Relaxed structures: Ti7Co3

One point defect at a time was put into Ti7Co3: Ti vacancy (site 2 of 3); Ti-on-Co antisite; Ti interstitial. The perfect cell has 40 atoms. Its lattice was held, and the atoms relaxed.

Ti7Co3 (P63mc), relaxed in r2SCAN:
{"group": "P6_3mc", "cell": {"a": 8.195, "c": 5.219}, "sites": [["Co", "6c", 0.1911, 0.3822, 0.7354], ["Ti", "2b", "1/3", "2/3", 0.996], ["Ti", "6c", 0.0725, 0.5362, 0.4796], ["Ti", "6c", 0.1316, 0.2632, 0.1867]]}

Ti7Co3 (P63mc), relaxed in PBEsol:
{"group": "P6_3mc", "cell": {"a": 8.159, "c": 5.137}, "sites": [["Co", "6c", 0.1907, 0.3815, 0.7646], ["Ti", "2b", "1/3", "2/3", 0.5034], ["Ti", "6c", 0.073, 0.5365, 0.0224], ["Ti", "6c", 0.1307, 0.2615, 0.3115]]}

A neutral Ti vacancy (site 2 of 3) in Ti7Co3 (P63mc), 40-atom cell, relaxed in r2SCAN:
39
Lattice="8.1952 0 0 -4.0976 7.0973 0 0 0 10.4381" pbc="T T T"
Ti 2.672 3.189 0.082
Ti 0.079 1.793 0.939
Ti 2.584 6.133 0.939
Co 2.08 0.161 1.175
Co 5.834 1.363 1.225
Co 4.998 5.215 1.175
Ti -1.633 3.835 2.435
Ti -0.04 6.594 2.435
Ti 1.458 3.89 2.501
Ti 4.039 2.4 2.553
Ti 1.563 0.997 3.539
Ti 6.452 1.006 3.544
Ti 4.016 5.245 3.539
Co -1.869 5.811 3.702
Co -0.049 2.709 3.828
Co 1.727 5.785 3.828
Ti 4.021 0.55 5.091
Ti 2.471 3.305 5.077
Ti 5.632 3.339 5.091
Ti -0.073 4.774 5.152
Ti -2.502 6.176 6.13
Ti -0.039 1.931 6.185
Ti 2.406 6.165 6.185
Co 5.832 1.364 6.421
Co 2.326 1.365 6.475
Co 4.078 4.4 6.475
Ti 4.132 2.346 7.836
Ti 1.659 3.774 7.791
Ti -1.552 3.887 7.782
Ti -0.044 6.498 7.782
Ti 6.542 0.954 8.721
Ti 1.636 0.928 8.765
Ti 4.112 5.216 8.765
Co 0.053 2.675 9.099
Co 1.808 5.714 9.099
Co -1.882 5.818 9.556
Ti 4.109 0.568 10.313
Ti 5.661 3.255 10.313
Ti 0.142 4.649 10.432

A neutral Ti vacancy (site 2 of 3) in Ti7Co3 (P63mc), 40-atom cell, relaxed in PBEsol:
39
Lattice="8.1589 0 0 -4.0794 7.0658 0 0 0 10.2732" pbc="T T T"
Ti 2.662 3.174 0.077
Ti 0.082 1.773 0.939
Ti 2.585 6.109 0.939
Co 2.042 0.195 1.14
Co 4.932 5.2 1.14
Co 5.819 1.351 1.21
Ti -1.638 3.825 2.38
Ti -0.052 6.572 2.38
Ti 4.005 2.398 2.538
Ti 1.451 3.873 2.451
Ti 1.548 0.99 3.487
Ti 6.424 1.002 3.505
Ti 3.996 5.23 3.487
Co -1.86 5.785 3.651
Co -0.058 2.696 3.762
Co 1.716 5.768 3.762
Ti 3.998 0.553 4.996
Ti 2.469 3.285 4.986
Ti 5.599 3.327 4.996
Ti -0.072 4.752 5.076
Ti -0.033 1.901 6.096
Ti 2.417 6.144 6.096
Ti -2.494 6.15 6.056
Co 5.807 1.358 6.316
Co 2.311 1.357 6.375
Co 4.06 4.386 6.375
Ti -1.539 3.868 7.644
Ti -0.04 6.464 7.644
Ti 4.11 2.337 7.727
Ti 1.653 3.756 7.662
Ti 6.531 0.94 8.598
Ti 1.625 0.909 8.661
Ti 4.105 5.204 8.661
Co 0.053 2.656 8.952
Co 1.805 5.692 8.952
Co -1.837 5.771 9.383
Ti 4.113 0.574 10.133
Ti 5.639 3.217 10.133
Ti 0.135 4.633 10.265

A neutral Ti-on-Co antisite in Ti7Co3 (P63mc), 40-atom cell, relaxed in r2SCAN:
40
Lattice="8.1952 0 0 -4.0976 7.0973 0 0 0 10.4381" pbc="T T T"
Ti -0.03 1.904 0.926
Ti 2.434 6.172 0.926
Ti -2.546 6.201 1.034
Co 2.336 1.363 1.222
Co 5.821 1.371 1.201
Co 4.085 4.392 1.222
Ti -1.618 3.81 2.396
Ti -0.01 6.593 2.396
Ti 1.564 3.828 2.486
Ti 4.065 2.385 2.557
Ti 6.576 0.935 3.499
Ti 1.483 1.091 3.565
Ti 3.895 5.267 3.565
Co -0.083 2.79 3.812
Co 1.64 5.774 3.812
Ti -1.745 5.739 4.257
Ti 4.223 0.512 5.071
Ti 5.766 3.184 5.071
Ti 2.563 3.252 5.066
Ti 0.194 4.619 5.42
Ti 0.037 1.849 6.212
Ti 2.515 6.141 6.212
Co 2.367 1.252 6.306
Co 4.197 4.421 6.306
Co 5.917 1.315 6.471
Ti -2.634 6.252 6.633
Ti 4.142 2.34 7.709
Ti -1.546 3.803 7.713
Ti 1.686 3.758 7.657
Ti 0.031 6.535 7.713
Ti 6.621 0.909 8.792
Ti 1.634 0.972 8.862
Ti 4.073 5.197 8.862
Co 0.034 2.714 9.043
Co 1.764 5.711 9.043
Co -1.78 5.759 9.074
Ti 4.098 0.524 10.293
Ti 2.502 3.287 10.312
Ti 5.693 3.287 10.293
Ti -0.014 4.739 10.389

A neutral Ti-on-Co antisite in Ti7Co3 (P63mc), 40-atom cell, relaxed in PBEsol:
40
Lattice="8.1589 0 0 -4.0794 7.0658 0 0 0 10.2732" pbc="T T T"
Ti -0.023 1.882 0.928
Ti 2.438 6.144 0.928
Ti -2.549 6.182 1.028
Co 2.328 1.349 1.211
Co 5.81 1.356 1.171
Co 4.075 4.375 1.211
Ti -1.61 3.786 2.336
Ti -0.004 6.568 2.336
Ti 1.559 3.811 2.434
Ti 4.051 2.372 2.517
Ti 6.564 0.921 3.458
Ti 1.475 1.051 3.537
Ti 3.907 5.263 3.537
Co -0.076 2.781 3.755
Co 1.633 5.741 3.755
Ti -1.688 5.685 4.164
Ti 4.2 0.514 4.971
Ti 2.55 3.238 4.97
Ti 5.734 3.171 4.971
Ti 0.199 4.595 5.372
Ti 0.025 1.832 6.125
Ti 2.505 6.128 6.125
Co 2.362 1.259 6.218
Co 4.171 4.391 6.218
Co 5.875 1.319 6.368
Ti -2.667 6.25 6.475
Ti 1.682 3.739 7.537
Ti 4.115 2.335 7.615
Ti -1.555 3.805 7.576
Ti 0.007 6.51 7.576
Ti 6.603 0.898 8.664
Ti 1.609 0.958 8.721
Ti 4.054 5.193 8.721
Co 0.022 2.702 8.895
Co 1.75 5.696 8.895
Co -1.776 5.736 8.951
Ti 4.081 0.529 10.113
Ti 2.499 3.268 10.142
Ti 5.662 3.267 10.113
Ti -0.007 4.715 10.235

A neutral Ti interstitial in Ti7Co3 (P63mc), 40-atom cell, relaxed in r2SCAN:
{"group": "P3m1", "cell": {"a": 8.195, "c": 10.438}, "sites": [["Co", "3d", 0.1821, 0.3642, 0.3652], ["Co", "3d", 0.1916, 0.3833, 0.8653], ["Co", "3d", 0.374, 0.187, 0.116], ["Co", "3d", 0.3826, 0.1913, 0.6205], ["Ti", "1a", 0, 0, 0.282], ["Ti", "1b", "1/3", "2/3", 0.4843], ["Ti", "1b", "1/3", "2/3", 0.997], ["Ti", "1c", "2/3", "1/3", 0.2369], ["Ti", "1c", "2/3", "1/3", 0.7488], ["Ti", "3d", 0.0737, 0.5368, 0.7389], ["Ti", "3d", 0.0833, 0.5417, 0.2403], ["Ti", "3d", 0.132, 0.264, 0.0809], ["Ti", "3d", 0.1332, 0.2663, 0.5895], ["Ti", "3d", 0.2625, 0.1313, 0.8392], ["Ti", "3d", 0.3226, 0.1613, 0.3494], ["Ti", "3d", 0.5364, 0.0728, 0.4954], ["Ti", "3d", 0.5397, 0.0793, 0.9903]]}

A neutral Ti interstitial in Ti7Co3 (P63mc), 40-atom cell, relaxed in PBEsol:
{"group": "P3m1", "cell": {"a": 8.159, "c": 10.273}, "sites": [["Co", "3d", 0.1824, 0.3647, 0.3651], ["Co", "3d", 0.1913, 0.3826, 0.8649], ["Co", "3d", 0.3738, 0.1869, 0.1154], ["Co", "3d", 0.3825, 0.1913, 0.6211], ["Ti", "1a", 0, 0, 0.2831], ["Ti", "1b", "1/3", "2/3", 0.4848], ["Ti", "1b", "1/3", "2/3", 0.9976], ["Ti", "1c", "2/3", "1/3", 0.2391], ["Ti", "1c", "2/3", "1/3", 0.7496], ["Ti", "3d", 0.0744, 0.5372, 0.7378], ["Ti", "3d", 0.0839, 0.542, 0.2384], ["Ti", "3d", 0.1319, 0.2639, 0.5906], ["Ti", "3d", 0.132, 0.2641, 0.0822], ["Ti", "3d", 0.2602, 0.1301, 0.8405], ["Ti", "3d", 0.3209, 0.1605, 0.3504], ["Ti", "3d", 0.5366, 0.0732, 0.494], ["Ti", "3d", 0.54, 0.0801, 0.9888]]}
